Relaxed structures from a DFT study of S on O's site in HfO2 (Pca21)

They can include metastable forms and reference structures, such as a clean host or a free molecule. Learned potentials proposed many of the starting structures, and made any amorphous part.

A periodic cell (Hf32O63S, charge +1, atomic moments summing to 0.8 μB), relaxed in r2SCAN:
96
Lattice="10.4923 0 0 5.2462 -10.0601 0 5.2462 0 -10.1175" pbc="T T T"
Hf 10.682 -8.885 -10.1
Hf 15.889 -8.872 -10.113
Hf 13.289 -6.185 -10.106
Hf 15.891 -3.834 -10.108
Hf 8.039 -1.161 -10.103
O 14.509 -9.864 -8.867
O 19.762 -9.869 -8.864
O 9.192 -4.787 -8.948
O 6.657 -0.182 -8.85
O 11.882 -0.188 -8.869
O 11.87 -5.2 -8.845
O 17.101 -5.237 -8.831
O 14.496 -4.813 -8.846
O 8.447 -7.245 -8.385
O 11.191 -7.919 -8.302
O 16.391 -7.911 -8.286
O 13.795 -7.193 -8.305
O 5.912 -2.846 -8.314
O 11.208 -2.841 -8.34
O 8.568 -2.159 -8.305
O 13.805 -2.141 -8.321
Hf 10.119 -6.27 -7.865
Hf 12.957 -8.875 -7.565
Hf 18.155 -8.926 -7.59
Hf 15.539 -6.196 -7.578
Hf 7.656 -3.849 -7.598
Hf 12.97 -3.787 -7.612
Hf 5.083 -1.151 -7.599
Hf 10.305 -1.165 -7.621
O 8.911 -4.963 -6.442
O 9.089 -9.868 -6.332
O 14.351 -9.874 -6.344
O 6.36 -5.204 -6.297
O 14.245 -4.874 -6.296
O 6.456 -0.208 -6.329
O 11.717 -0.22 -6.334
S 11.505 -5.494 -6.087
O 9.818 -7.222 -5.867
O 7.194 -7.904 -5.788
O 15.079 -7.234 -5.754
O 7.158 -2.851 -5.781
O 12.365 -2.882 -5.761
O 4.517 -2.193 -5.824
O 9.761 -2.142 -5.834
O 12.515 -8.015 -5.663
Hf 10.697 -8.908 -5.057
Hf 15.944 -8.928 -5.059
Hf 8.014 -6.198 -5.075
Hf 8.031 -1.156 -5.089
Hf 13.314 -1.183 -5.066
Hf 5.412 -3.842 -5.04
Hf 13.45 -6.314 -4.885
Hf 10.577 -3.589 -4.782
O 9.303 -9.89 -3.809
O 14.521 -9.868 -3.803
O 6.722 -5.217 -3.772
O 9.318 -4.878 -3.813
O 14.648 -4.909 -3.762
O 6.661 -0.222 -3.791
O 11.924 -0.193 -3.797
O 12.018 -5.171 -3.628
O 8.706 -2.256 -3.369
O 5.981 -7.898 -3.256
O 11.232 -7.869 -3.281
O 8.628 -7.224 -3.282
O 3.385 -2.208 -3.302
O 5.998 -2.845 -3.249
O 13.895 -7.232 -3.097
O 11.269 -2.772 -3.106
Hf 7.732 -8.87 -2.539
Hf 12.917 -8.91 -2.523
Hf 5.161 -6.223 -2.452
Hf 10.355 -6.199 -2.52
Hf 7.72 -3.85 -2.532
Hf 13.014 -3.836 -2.457
Hf 5.085 -1.176 -2.53
Hf 10.321 -1.086 -2.484
O 9.089 -9.866 -1.274
O 14.331 -9.841 -1.268
O 3.859 -4.86 -1.282
O 9.091 -4.828 -1.273
O 1.231 -0.174 -1.257
O 6.459 -0.183 -1.269
O 6.49 -5.188 -1.243
O 11.688 -5.201 -1.21
O 7.154 -7.853 -0.75
O 12.376 -7.884 -0.749
O 9.778 -7.187 -0.719
O 1.93 -2.866 -0.656
O 7.168 -2.827 -0.749
O 4.524 -2.174 -0.747
O 9.771 -2.141 -0.726
O 4.571 -7.147 -0.584
Hf 13.205 -6.177 -0.057
Hf 5.423 -3.829 -0.005
Hf 8.028 -1.15 -0.008

A periodic cell (Hf32O63S, charge +3, atomic moments summing to 0.8 μB), relaxed in r2SCAN:
96
Lattice="10.4923 0 0 5.2462 -10.0601 0 5.2462 0 -10.1175" pbc="T T T"
Hf 10.681 -8.859 -10.076
Hf 15.895 -8.875 -10.108
Hf 13.276 -6.174 -10.074
Hf 8.026 -1.165 -10.104
O 9.182 -4.752 -8.981
O 14.504 -9.859 -8.878
O 19.758 -9.86 -8.862
O 17.095 -5.234 -8.865
O 14.496 -4.791 -8.853
O 6.653 -0.159 -8.851
O 11.879 -0.18 -8.876
O 11.854 -5.205 -8.729
O 8.495 -7.236 -8.388
O 5.917 -2.825 -8.363
O 16.413 -7.899 -8.288
O 13.801 -7.204 -8.311
O 11.214 -2.831 -8.348
O 8.563 -2.154 -8.32
O 13.802 -2.12 -8.321
O 11.174 -7.899 -8.24
Hf 10.113 -6.197 -7.926
Hf 12.967 -8.883 -7.578
Hf 18.167 -8.918 -7.609
Hf 15.525 -6.19 -7.597
Hf 7.624 -3.829 -7.615
Hf 12.974 -3.748 -7.591
Hf 10.306 -1.152 -7.648
Hf 5.086 -1.14 -7.627
O 8.841 -5.08 -6.517
O 14.379 -9.865 -6.353
O 9.145 -9.811 -6.316
O 6.283 -5.169 -6.28
O 14.09 -4.984 -6.327
O 6.481 -0.25 -6.329
O 11.758 -0.243 -6.336
O 4.455 -2.235 -5.89
O 9.731 -2.147 -5.903
O 7.269 -7.899 -5.798
O 15.134 -7.266 -5.768
O 7.152 -2.865 -5.784
O 12.539 -8.056 -5.651
S 11.244 -5.713 -5.735
O 12.284 -2.988 -5.73
O 10.147 -6.936 -5.642
Hf 15.974 -8.956 -5.054
Hf 8.051 -1.153 -5.124
Hf 13.313 -1.194 -5.081
Hf 10.748 -9 -5.014
Hf 7.912 -6.16 -5.034
Hf 5.393 -3.797 -5.002
Hf 13.527 -6.404 -4.91
Hf 10.457 -3.493 -4.692
O 9.301 -9.928 -3.812
O 14.528 -9.892 -3.807
O 9.261 -4.901 -3.814
O 14.623 -4.922 -3.779
O 6.668 -0.227 -3.802
O 11.935 -0.213 -3.791
O 6.683 -5.205 -3.733
O 11.941 -5.248 -3.73
O 8.802 -2.334 -3.464
O 5.988 -7.896 -3.272
O 8.613 -7.253 -3.319
O 6.029 -2.821 -3.257
O 3.417 -2.244 -3.347
O 11.224 -7.91 -3.249
O 13.909 -7.237 -3.079
O 11.302 -2.77 -3.071
Hf 7.721 -8.881 -2.524
Hf 12.928 -8.907 -2.504
Hf 10.284 -6.263 -2.498
Hf 7.722 -3.845 -2.506
Hf 13.039 -3.837 -2.486
Hf 5.084 -1.17 -2.508
Hf 10.338 -1.067 -2.455
Hf 5.164 -6.225 -2.43
O 9.088 -9.87 -1.278
O 14.344 -9.831 -1.262
O 11.706 -5.215 -1.307
O 3.864 -4.849 -1.303
O 9.091 -4.842 -1.272
O 6.47 -0.182 -1.274
O 6.493 -5.177 -1.197
O 1.229 -0.159 -1.244
O 7.171 -2.809 -0.761
O 4.521 -2.168 -0.755
O 12.379 -7.885 -0.741
O 7.143 -7.836 -0.748
O 9.753 -7.192 -0.711
O 1.951 -2.879 -0.691
O 9.759 -2.151 -0.748
O 4.581 -7.115 -0.556
Hf 13.2 -6.172 -0.078
Hf 5.425 -3.793 -0.007
Hf 10.653 -3.841 -0.026
Hf 8.031 -1.135 -0.006

A periodic cell (Hf32O63S, charge +4), relaxed in r2SCAN:
96
Lattice="10.4923 0 0 5.2462 -10.0601 0 5.2462 0 -10.1175" pbc="T T T"
Hf 15.874 -3.881 -10.101
O 6.562 -0.208 -9
O 14.68 -9.954 -8.936
O 19.812 -9.789 -8.862
O 11.816 -5.266 -8.882
O 9.158 -4.605 -8.876
O 11.983 -0.151 -8.858
O 17.145 -5.2 -8.83
O 14.474 -5.02 -8.838
O 16.41 -7.841 -8.332
O 8.716 -7.135 -8.336
O 5.888 -2.869 -8.286
O 11.181 -2.901 -8.336
O 13.815 -2.182 -8.338
O 13.39 -7.407 -8.163
O 8.442 -1.886 -8.138
Hf 13.154 -9.56 -7.697
Hf 18.215 -8.831 -7.598
Hf 12.945 -3.86 -7.594
Hf 7.628 -3.724 -7.587
Hf 5.012 -1.168 -7.594
Hf 15.681 -6.138 -7.502
Hf 10.123 -5.83 -7.54
Hf 10.485 -1.22 -7.546
S 11.953 -7.538 -7.41
O 6.502 -0.222 -6.353
O 14.446 -9.923 -6.265
O 9.089 -9.841 -6.34
O 6.479 -5.15 -6.319
O 11.717 -5.138 -6.295
O 14.363 -4.773 -6.32
O 9.04 -4.736 -6.279
O 11.757 -0.128 -6.34
O 12.398 -7.775 -5.9
O 9.834 -7.189 -5.863
O 7.158 -7.809 -5.821
O 15.016 -7.171 -5.788
O 12.415 -2.801 -5.843
O 9.837 -2.17 -5.754
O 4.551 -2.12 -5.769
O 7.165 -2.834 -5.738
Hf 13.284 -1.16 -5.06
Hf 10.583 -8.929 -5.026
Hf 15.944 -8.853 -5.041
Hf 8.053 -6.186 -5.009
Hf 13.387 -6.039 -4.978
Hf 5.442 -3.784 -5.03
Hf 10.704 -3.807 -4.986
Hf 8.085 -1.211 -4.996
O 9.282 -9.863 -3.801
O 14.537 -9.853 -3.795
O 6.68 -5.209 -3.802
O 11.956 -5.182 -3.755
O 9.33 -4.854 -3.779
O 14.562 -4.807 -3.776
O 6.657 -0.159 -3.837
O 11.922 -0.155 -3.828
O 11.228 -7.859 -3.33
O 8.607 -7.208 -3.263
O 13.853 -7.196 -3.3
O 8.607 -2.184 -3.251
O 5.977 -7.885 -3.228
O 5.979 -2.844 -3.228
O 11.251 -2.836 -3.24
O 3.341 -2.155 -3.241
Hf 12.95 -8.871 -2.572
Hf 10.335 -1.185 -2.568
Hf 7.719 -8.881 -2.534
Hf 5.092 -6.219 -2.522
Hf 10.355 -6.2 -2.515
Hf 7.718 -3.859 -2.544
Hf 12.97 -3.829 -2.481
Hf 5.096 -1.165 -2.537
O 1.245 -0.228 -1.351
O 9.096 -9.867 -1.295
O 14.334 -9.885 -1.307
O 6.493 -5.235 -1.292
O 3.86 -4.868 -1.266
O 9.084 -4.826 -1.267
O 6.488 -0.186 -1.293
O 11.695 -5.211 -1.242
O 12.413 -7.848 -0.773
O 4.542 -7.215 -0.719
O 9.727 -7.218 -0.705
O 1.917 -2.894 -0.665
O 7.163 -2.867 -0.722
O 4.523 -2.186 -0.742
O 9.804 -2.163 -0.723
O 7.106 -7.921 -0.648
Hf 5.333 -9.006 -0.194
Hf 7.991 -6.17 -0.107
Hf 5.428 -3.85 -0.059
Hf 2.815 -1.21 -0.108
Hf 10.722 -8.872 -0.046
Hf 13.273 -6.168 -0.01
Hf 8.041 -1.189 -0.023

A periodic cell (Hf32O63S, charge -1, atomic moments summing to 0.7 μB), relaxed in r2SCAN:
96
Lattice="10.4923 0 0 5.2462 -10.0601 0 5.2462 0 -10.1175" pbc="T T T"
Hf 18.531 -6.227 -10.106
Hf 8.029 -1.145 -10.072
O 6.42 -0.469 -9.075
O 19.651 -9.837 -8.919
O 17.129 -5.213 -8.863
O 9.23 -4.752 -8.86
O 14.499 -4.783 -8.876
O 11.852 -0.198 -8.871
O 14.51 -9.845 -8.802
O 11.883 -5.224 -8.836
O 13.962 -7.157 -8.49
O 16.475 -7.871 -8.328
O 11.206 -2.874 -8.302
O 8.563 -2.151 -8.277
O 13.821 -2.141 -8.301
O 8.542 -7.11 -8.248
O 5.904 -2.918 -8.226
S 11.183 -8.113 -7.996
Hf 15.595 -6.128 -7.653
Hf 18.192 -8.878 -7.624
Hf 7.654 -3.821 -7.583
Hf 12.966 -3.843 -7.588
Hf 10.331 -1.185 -7.599
Hf 5.116 -1.099 -7.622
Hf 10.242 -5.978 -7.515
Hf 13.397 -8.512 -7.126
O 9.124 -9.86 -6.354
O 11.783 -0.211 -6.37
O 6.452 -5.256 -6.309
O 11.688 -5.152 -6.281
O 9.04 -4.797 -6.293
O 14.38 -4.827 -6.335
O 6.598 -0.261 -6.326
O 14.492 -9.971 -6.236
O 14.958 -7.386 -5.983
O 7.176 -7.903 -5.769
O 12.443 -2.859 -5.761
O 9.804 -2.206 -5.775
O 4.58 -2.149 -5.757
O 7.18 -2.91 -5.731
O 9.809 -7.115 -5.634
O 12.502 -8.035 -5.327
Hf 15.985 -8.957 -5.055
Hf 10.676 -8.904 -5.094
Hf 5.419 -3.854 -5.052
Hf 8.029 -1.197 -5.06
Hf 13.333 -1.181 -5.088
Hf 8.036 -6.211 -5.029
Hf 13.281 -6.171 -5.049
Hf 10.666 -3.832 -5.003
O 11.913 -0.205 -3.851
O 9.274 -9.863 -3.81
O 14.513 -9.869 -3.79
O 6.648 -5.221 -3.783
O 11.906 -5.218 -3.766
O 14.534 -4.854 -3.799
O 9.27 -4.827 -3.783
O 6.62 -0.244 -3.782
O 5.946 -7.893 -3.286
O 8.563 -2.192 -3.25
O 11.125 -7.939 -3.162
O 8.53 -7.168 -3.206
O 13.838 -7.179 -3.196
O 5.934 -2.874 -3.221
O 11.204 -2.864 -3.218
O 3.325 -2.173 -3.244
Hf 7.712 -8.898 -2.554
Hf 12.901 -8.871 -2.579
Hf 10.289 -1.187 -2.556
Hf 5.065 -6.226 -2.505
Hf 10.32 -6.205 -2.533
Hf 7.684 -3.867 -2.525
Hf 12.952 -3.854 -2.493
Hf 5.067 -1.171 -2.527
O 1.226 -0.2 -1.396
O 9.072 -9.861 -1.255
O 14.302 -9.895 -1.311
O 6.442 -5.22 -1.259
O 11.689 -5.207 -1.254
O 3.833 -4.859 -1.257
O 9.072 -4.833 -1.271
O 6.442 -0.185 -1.264
O 7.121 -7.903 -0.764
O 9.781 -7.194 -0.76
O 12.406 -7.896 -0.711
O 4.53 -7.225 -0.696
O 1.924 -2.858 -0.69
O 7.158 -2.869 -0.712
O 4.541 -2.176 -0.714
O 9.771 -2.161 -0.736
Hf 5.395 -9.014 -0.133
Hf 10.632 -8.876 0
Hf 8.03 -6.215 -0.037
Hf 5.416 -3.846 -0.006
Hf 10.655 -3.828 -0.001
Hf 8.007 -1.163 -0.004

A periodic cell (Hf64O127S), relaxed in r2SCAN:
192
Lattice="0 10.0601 10.1175 0 10.0601 -10.1175 -10.4923 10.0601 0" pbc="T T T"
O -1.247 10.202 -8.938
O -3.874 14.911 -8.865
O -6.467 15.287 -8.855
O -9.038 19.892 -8.899
O -2.021 13.045 -8.25
O -7.15 17.947 -8.29
Hf -0.148 8.919 -7.606
Hf -2.791 11.267 -7.601
Hf -5.425 13.923 -7.585
Hf -8.042 16.264 -7.578
O -1.399 10.258 -6.358
O -4.051 14.916 -6.322
O -6.665 15.267 -6.323
O -9.189 19.844 -6.321
O -0.69 7.899 -5.79
O -3.315 12.232 -5.768
O -5.947 12.919 -5.771
O -3.361 17.297 -5.793
O -5.954 17.921 -5.774
O -8.555 17.223 -5.743
O -8.463 22.226 -5.655
O -0.701 13.046 -5.629
Hf -2.432 8.904 -5.074
Hf -5.066 11.238 -5.06
Hf -7.7 13.917 -5.055
Hf -10.32 16.271 -5.053
Hf -10.281 21.339 -5.131
Hf -2.469 13.914 -5.013
Hf -5.079 16.256 -5.039
Hf -7.695 18.917 -5.029
O -1.203 5.219 -3.791
O -3.825 9.872 -3.805
O -6.445 10.248 -3.794
O -1.197 10.278 -3.833
O -9.081 14.892 -3.787
O -3.843 14.913 -3.776
O -6.462 15.275 -3.784
O -1.208 15.296 -3.765
O -9.088 19.934 -3.801
O -3.824 19.936 -3.792
O -6.45 20.305 -3.778
O -9.061 24.972 -3.779
O -1.908 7.901 -3.262
O -1.92 17.935 -3.267
O -4.545 12.234 -3.247
O -7.168 12.911 -3.249
O -1.952 12.946 -3.191
O -9.787 17.264 -3.239
O -4.542 17.267 -3.24
O -7.168 17.939 -3.222
O -9.791 22.292 -3.246
O -7.15 22.992 -3.218
Hf -0.169 8.914 -2.554
Hf -0.175 3.851 -2.523
Hf -2.779 6.215 -2.526
Hf -5.408 8.885 -2.53
Hf -8.029 11.223 -2.539
Hf -2.791 11.232 -2.534
Hf -5.432 13.909 -2.513
Hf -0.173 13.911 -2.524
Hf -8.049 16.25 -2.518
Hf -2.8 16.261 -2.511
Hf -5.421 18.943 -2.514
Hf -8.047 21.295 -2.54
O -1.406 5.208 -1.264
O -4.03 9.871 -1.27
O -6.654 10.248 -1.258
O -1.41 10.253 -1.284
O -9.291 14.893 -1.253
O -4.052 14.892 -1.257
O -6.68 15.261 -1.251
O -9.282 19.934 -1.274
O -4.042 19.933 -1.265
O -6.665 20.311 -1.26
O -9.288 24.963 -1.26
O -1.422 15.277 -1.25
O -0.734 2.823 -0.733
O -3.32 7.201 -0.714
O -5.939 7.874 -0.735
O -0.705 7.899 -0.724
O -8.6 12.213 -0.728
O -3.33 12.228 -0.712
O -5.971 12.907 -0.712
O -0.703 12.92 -0.708
O -3.342 17.244 -0.712
O -8.577 17.262 -0.711
O -5.954 17.944 -0.708
O -0.709 17.941 -0.737
O -8.571 22.294 -0.722
O -3.33 22.289 -0.709
O -5.944 22.986 -0.704
O -8.561 27.303 -0.701
Hf -10.355 11.146 -0.148
Hf -2.465 3.857 0.01
Hf -5.079 6.184 -0.014
Hf -7.676 8.858 -0.005
Hf -2.443 8.892 -0.003
Hf -5.056 11.235 0
Hf -7.72 13.891 0.024
Hf -2.45 13.917 0.009
Hf -10.314 16.288 -0.016
Hf -5.087 16.252 0.014
Hf -2.469 18.931 0.005
Hf -7.696 18.952 0.001
Hf -10.312 21.298 -0.003
Hf -5.084 21.292 0.007
Hf -7.703 23.974 0.009
Hf -10.325 26.324 0.009
O -1.286 5.34 1.25
O -1.199 10.259 1.249
O -3.814 9.877 1.261
O -6.402 10.212 1.28
O -9.115 14.92 1.285
O -3.836 14.903 1.269
O -6.473 15.262 1.273
O -1.207 15.277 1.27
O -9.077 19.933 1.257
O -3.841 19.936 1.263
O -6.46 20.305 1.265
O -9.081 24.963 1.269
O -4.548 7.205 1.783
O -1.936 7.929 1.84
O -4.537 12.233 1.814
O -7.152 12.877 1.811
O -1.916 12.923 1.816
O -9.801 17.264 1.826
O -4.545 17.262 1.811
O -7.166 17.949 1.815
O -1.909 17.939 1.806
O -9.783 22.294 1.81
O -4.56 22.282 1.821
O -7.168 22.981 1.812
O -9.785 27.326 1.822
S -9.994 12.087 2.103
Hf -2.855 6.247 2.521
Hf -0.171 8.902 2.53
Hf -2.786 11.239 2.528
Hf -5.416 13.916 2.541
Hf -0.168 13.918 2.534
Hf -8.037 16.279 2.548
Hf -2.791 16.27 2.535
Hf -5.409 18.953 2.531
Hf -8.041 21.294 2.531
Hf -0.286 4.166 2.618
Hf -5.377 8.86 2.555
Hf -7.857 11.125 2.565
O -1.473 5.322 3.849
O -4.009 9.878 3.795
O -6.575 10.207 3.846
O -1.402 10.263 3.781
O -4.038 14.907 3.796
O -9.3 14.958 3.833
O -6.667 15.271 3.798
O -1.414 15.284 3.795
O -9.276 19.943 3.779
O -4.022 19.949 3.78
O -6.65 20.313 3.791
O -9.29 24.959 3.797
O -3.317 12.236 4.345
O -5.928 12.912 4.343
O -0.699 12.924 4.344
O -3.32 17.273 4.339
O -5.939 17.95 4.338
O -8.57 22.294 4.341
O -0.691 7.919 4.364
O -8.568 17.285 4.351
Hf -2.448 8.899 5.05
Hf -5.05 11.233 5.079
Hf -7.683 13.909 5.09
Hf -2.445 13.924 5.061
Hf -10.315 16.311 5.124
Hf -5.062 16.27 5.065
Hf -7.682 18.956 5.058
Hf -10.315 21.296 5.054
O -1.21 10.251 6.303
O -3.818 14.909 6.324
O -6.436 15.278 6.329
O -9.072 19.935 6.295
O -4.535 12.235 6.878
O -1.917 12.917 6.863
O -9.768 17.265 6.891
O -4.529 17.263 6.873
O -7.157 17.947 6.869
O -9.792 22.276 6.883
Hf -0.189 8.873 7.556
Hf -2.802 11.243 7.585
Hf -5.409 13.917 7.598
Hf -8.023 16.26 7.605
O -1.424 10.216 8.803
O -4.027 14.902 8.847
O -9.264 19.876 8.793
O -6.653 15.272 8.854

A periodic cell (Hf64O127S, charge +2), relaxed in r2SCAN:
192
Lattice="0 10.0601 10.1175 0 10.0601 -10.1175 -10.4923 10.0601 0" pbc="T T T"
O -1.171 10.301 -8.894
O -9.081 19.883 -8.886
O -3.851 14.891 -8.845
O -6.46 15.296 -8.849
O -1.801 12.963 -8.279
O -7.175 17.982 -8.249
Hf -0.18 8.88 -7.611
Hf -2.776 11.261 -7.585
Hf -5.42 13.928 -7.577
Hf -8.042 16.254 -7.574
O -1.371 10.285 -6.347
O -4.045 14.917 -6.306
O -6.666 15.262 -6.321
O -9.254 19.84 -6.307
O -6.582 20.195 -6.199
O -0.71 7.889 -5.802
O -3.312 12.244 -5.771
O -5.945 12.913 -5.776
O -3.377 17.317 -5.797
O -5.957 17.893 -5.753
O -0.706 13.007 -5.728
O -8.561 17.22 -5.734
O -8.514 22.206 -5.699
Hf -2.425 8.916 -5.058
Hf -5.066 11.241 -5.056
Hf -7.699 13.913 -5.058
Hf -10.326 16.265 -5.061
Hf -10.306 21.346 -5.051
Hf -2.471 13.911 -4.99
Hf -5.075 16.243 -5.022
Hf -7.69 18.854 -4.948
O -1.2 5.224 -3.784
O -3.827 9.878 -3.793
O -6.446 10.251 -3.791
O -1.202 10.271 -3.806
O -9.085 14.895 -3.798
O -3.835 14.904 -3.752
O -6.461 15.272 -3.778
O -1.198 15.28 -3.757
O -9.08 19.941 -3.787
O -3.823 19.943 -3.785
O -9.057 24.968 -3.781
O -6.437 20.296 -3.741
O -1.908 7.899 -3.256
O -9.781 17.284 -3.255
O -1.918 17.925 -3.262
O -7.136 22.97 -3.259
O -4.547 12.242 -3.241
O -7.166 12.921 -3.247
O -1.929 12.925 -3.213
O -4.535 17.267 -3.229
O -7.148 17.936 -3.191
O -9.787 22.305 -3.24
Hf -8.03 11.221 -2.569
Hf -0.178 3.836 -2.548
Hf -2.776 6.218 -2.512
Hf -5.415 8.895 -2.516
Hf -0.173 8.916 -2.531
Hf -2.803 11.234 -2.513
Hf -5.431 13.91 -2.502
Hf -0.168 13.921 -2.5
Hf -8.064 16.26 -2.538
Hf -2.804 16.266 -2.494
Hf -5.395 18.945 -2.482
Hf -8.033 21.292 -2.518
O -1.399 5.207 -1.254
O -4.04 9.875 -1.257
O -1.419 10.267 -1.272
O -9.296 14.908 -1.281
O -6.683 15.306 -1.26
O -9.282 19.94 -1.267
O -9.281 24.967 -1.259
O -6.666 10.248 -1.244
O -4.066 14.9 -1.225
O -1.423 15.283 -1.244
O -4.034 19.946 -1.249
O -6.659 20.31 -1.239
O -0.753 2.806 -0.79
O -8.647 12.238 -0.842
O -3.319 7.205 -0.701
O -5.945 7.878 -0.712
O -0.719 7.922 -0.713
O -3.367 12.248 -0.704
O -6.041 12.91 -0.69
O -0.715 12.924 -0.697
O -8.592 17.277 -0.726
O -3.35 17.26 -0.692
O -5.943 17.942 -0.687
O -0.705 17.948 -0.722
O -8.572 22.305 -0.724
O -3.325 22.298 -0.716
O -5.941 22.977 -0.719
O -8.556 27.3 -0.693
Hf -10.357 11.126 -0.217
Hf -7.793 13.96 -0.112
Hf -2.449 3.86 -0.001
Hf -5.071 6.178 -0.018
Hf -7.678 8.849 0.001
Hf -2.458 8.914 0.009
Hf -5.092 11.243 0
Hf -2.451 13.923 0.016
Hf -5.095 16.247 0.044
Hf -10.323 16.321 -0.01
Hf -2.464 18.939 -0.006
Hf -7.692 18.952 0.007
Hf -10.313 21.301 0.004
Hf -5.072 21.305 0.024
Hf -7.694 23.973 0.013
Hf -10.318 26.319 0.012
O -9.113 15.01 1.242
O -1.311 5.37 1.262
O -3.843 9.905 1.274
O -6.431 10.233 1.328
O -1.213 10.277 1.255
O -3.8 14.929 1.303
O -6.475 15.057 1.279
O -1.2 15.29 1.28
O -9.068 19.936 1.261
O -3.807 19.939 1.273
O -6.439 20.296 1.281
O -9.071 24.958 1.267
O -7.942 12.708 1.693
O -4.566 7.2 1.782
O -4.665 12.271 1.803
S -9.608 12.42 1.809
O -1.951 12.932 1.824
O -4.555 17.243 1.839
O -9.815 17.286 1.841
O -7.142 17.903 1.793
O -1.921 17.983 1.801
O -9.785 22.299 1.812
O -4.493 22.316 1.814
O -7.141 22.969 1.801
O -9.79 27.313 1.829
O -1.958 7.954 1.853
Hf -2.875 6.276 2.528
Hf -0.185 8.921 2.534
Hf -2.813 11.251 2.537
Hf -0.169 13.919 2.534
Hf -5.399 18.956 2.544
Hf -8.039 21.298 2.534
Hf -5.373 8.842 2.577
Hf -5.293 13.996 2.626
Hf -8.045 16.283 2.56
Hf -2.761 16.303 2.551
Hf -0.348 4.227 2.651
Hf -7.931 10.874 2.691
O -4.031 9.9 3.81
O -1.433 10.279 3.78
O -9.299 14.95 3.826
O -4.01 14.951 3.832
O -6.653 15.271 3.8
O -1.414 15.289 3.804
O -9.282 19.943 3.777
O -4.01 19.955 3.786
O -6.65 20.31 3.794
O -9.292 24.959 3.79
O -1.492 5.352 3.88
O -6 12.864 4.239
O -3.37 12.285 4.314
O -0.711 12.925 4.337
O -5.943 17.961 4.344
O -8.57 22.294 4.335
O -0.689 7.936 4.381
O -8.567 17.28 4.354
O -3.324 17.296 4.352
Hf -10.323 21.297 5.042
Hf -2.451 8.905 5.058
Hf -5.065 11.236 5.097
Hf -7.699 13.893 5.081
Hf -2.431 13.928 5.075
Hf -10.311 16.326 5.142
Hf -5.066 16.309 5.108
Hf -7.688 18.962 5.063
O -1.214 10.253 6.304
O -3.814 14.919 6.335
O -6.44 15.265 6.323
O -9.084 19.923 6.29
O -1.916 12.914 6.845
O -9.794 22.274 6.841
O -4.528 12.252 6.858
O -9.764 17.256 6.904
O -4.533 17.27 6.896
O -7.152 17.942 6.871
Hf -0.194 8.864 7.544
Hf -2.804 11.25 7.583
Hf -5.405 13.925 7.602
Hf -8.014 16.251 7.605
O -1.428 10.209 8.799
O -9.258 19.864 8.783
O -4.014 14.895 8.856
O -6.643 15.271 8.854
